Sc5In3N8 (Pmmm)

The starting structure is that of ScN (Fm-3m), with 3/8 of the Sc replaced by In in one ordered arrangement.

Our DFT code relaxed the cell in HSE06, with our DFT code's soft PAW datasets, plane waves to 420 eV, Gaussian smearing of 0.02 eV. A copy was also relaxed with r2SCAN (our DFT code).

Computing times, on virtual CPUs of a shared AMD EPYC server
Method | k-points | One run
HSE06 (our DFT code) | 8×4×3 | 41 s on 4 CPUs
r2SCAN (our DFT code) | 8×4×3 | 40 s on 1 CPU
mBJ (VASP) | 8×4×3 | not given
OFR2 (VASP) | 8×4×3 | not given
r2SCAN0 (our DFT code) | 5×3×2 | 81 s on 2 CPUs
G0W0@HSE06 (VASP) | 4×2×1 | not given
evGW@r2SCAN (VASP) | 4×2×1 | not given
One run is the wall time to compute the 16-atom cell from scratch, at fixed geometry with those k-points, plus any analysis of its bands, orbitals and charges, which differs between methods. Semilocal runs correct the energies, forces and stresses of r2SCAN0 (our DFT code) for a coarse k-mesh, and a single run's time leaves them out.

For the thermal conductivity, force constants were fitted to randomly displaced supercells, with k-meshes of their own, for the phonons' Boltzmann equation with three-phonon, four-phonon and isotope scattering. The crystal is perfect, ordered and at its 0 K volume, and conduction and scattering by electrons are left out. With r2SCAN or PBEsol, half of about 90 measured crystals came within a fifth and nine in ten within a factor of 2, not counting the softest and most anharmonic, for which no value is given. Heat that tunnels between modes is added, by Wigner's formula. A random alloy can conduct several times less than an ordered one, and tens of times less if its masses differ widely.

The crystal is orthorhombic (Pmmm). Its primitive cell in fractional coordinates:
a, b, c = 3.216, 6.415, 9.134 Å; α, β, γ = 90°, 90°, 90°
N 0 0.7515 0
N 0.5 0 0.2569
N 0 0.7587 0.5
N 0 0.2413 0.5
N 0.5 0 0.7431
N 0.5 0.5 0.7496
N 0 0.2485 0
N 0.5 0.5 0.2504
Sc 0 0.7507 0.7482
Sc 0 0.7507 0.2518
Sc 0 0.2493 0.2518
Sc 0.5 0 0.5
Sc 0 0.2493 0.7482
In 0.5 0 0
In 0.5 0.5 0.5
In 0.5 0.5 0

Band gap (eV): HSE06 gives 1.84, r2SCAN gives 1.17
Formation energy (eV/atom): HSE06 gives −1.168, r2SCAN gives −1.302
Volume per atom (Å³): HSE06 gives 11.78, r2SCAN gives 11.87
Mean lattice thermal conductivity at 300 K (W/(m K)): r2SCAN gives 13.5

In HSE06 the gap is nearly direct. evGW@r2SCAN tends to overestimate gaps. The self-consistent evGW@r2SCAN in the program VASP gives a band gap of 1.94 eV. r2SCAN0 typically makes a semiconductor's gap 0.7 eV too wide. The hybrid r2SCAN0 in our DFT code disagrees on the band gap, giving 2.83 eV. All-electron LDA (VWN) in the program FLEUR disagrees on the band gap, giving 0.70 eV.

At 0 K, PBEsol in our DFT code finds no imaginary vibration at the zone centre.